Cs2HgBr4 (P21)

This crystal was built from Cs2HgI4 (P21) by replacing I by Br.

How was it computed?
Structure relaxed by PBEsol in the program VASP. Also run on that structure: the hybrid HSE06@PBE (GPAW) and r2SCAN (GPAW).

Computing times, on virtual CPUs of a shared AMD EPYC server
Method | k-points | One run
PBEsol (VASP) | 3×3×2 | not given
r2SCAN (GPAW) | 3×3×2 | 6.4 min on 8 CPUs
HSE06@PBE (GPAW) | 2×2×1 | 1.9 min on 4 CPUs
One run is the wall time to compute the 14-atom cell from scratch, at fixed geometry with those k-points, plus any analysis of its bands, orbitals and charges, which differs between methods.

The relaxed crystal lies within 0.1 Å of the higher symmetry P21/m. In a test of crystals so near a higher symmetry, about one in twenty had stopped over 1 meV per atom short of its minimum. Spin-orbit coupling is left out of the properties listed below, though the crystal holds Hg. The formation energy's elemental references include the Br2 molecule.

Where are the atoms?
data_Cs2HgBr4
_symmetry_space_group_name_H-M 'P21'
_symmetry_Int_Tables_number 4
_cell_length_a 7.459
_cell_length_b 7.724
_cell_length_c 10.285
_cell_angle_alpha 90
_cell_angle_beta 110.17
_cell_angle_gamma 90
loop_
_atom_site_label
_atom_site_fract_x
_atom_site_fract_y
_atom_site_fract_z
Br1 0.0385 0.4918 0.7827
Br2 0.4247 0.2564 0.137
Br3 0.3628 0.255 0.5525
Br4 0.0363 0.0239 0.7818
Cs1 0.2958 0.7589 0.0865
Cs2 0.1992 0.759 0.538
Hg1 0.1972 0.2571 0.2797

What does the calculation predict?
Property | Method and value
Band gap (eV) | PBEsol gives 2.33, HSE06@PBE gives 3.55, r2SCAN gives 2.90
Formation energy (eV/atom) | PBEsol gives −1.389
Volume per atom (Å³) | PBEsol gives 39.72
Harmonic-mean electron mass (m_e) | PBEsol gives 0.464
Harmonic-mean hole mass (m_e) | PBEsol gives 0.87

In PBEsol the gap is direct; the valence edge is mainly Br p; the conduction edge is mainly Hg s and Br p. Local-orbital LDA in the program CP2K disagrees on the volume per atom, giving 36.33 Å³. The machine-learned potential SevenNet-l3i5 has no result, as it relaxes the parent to another structure.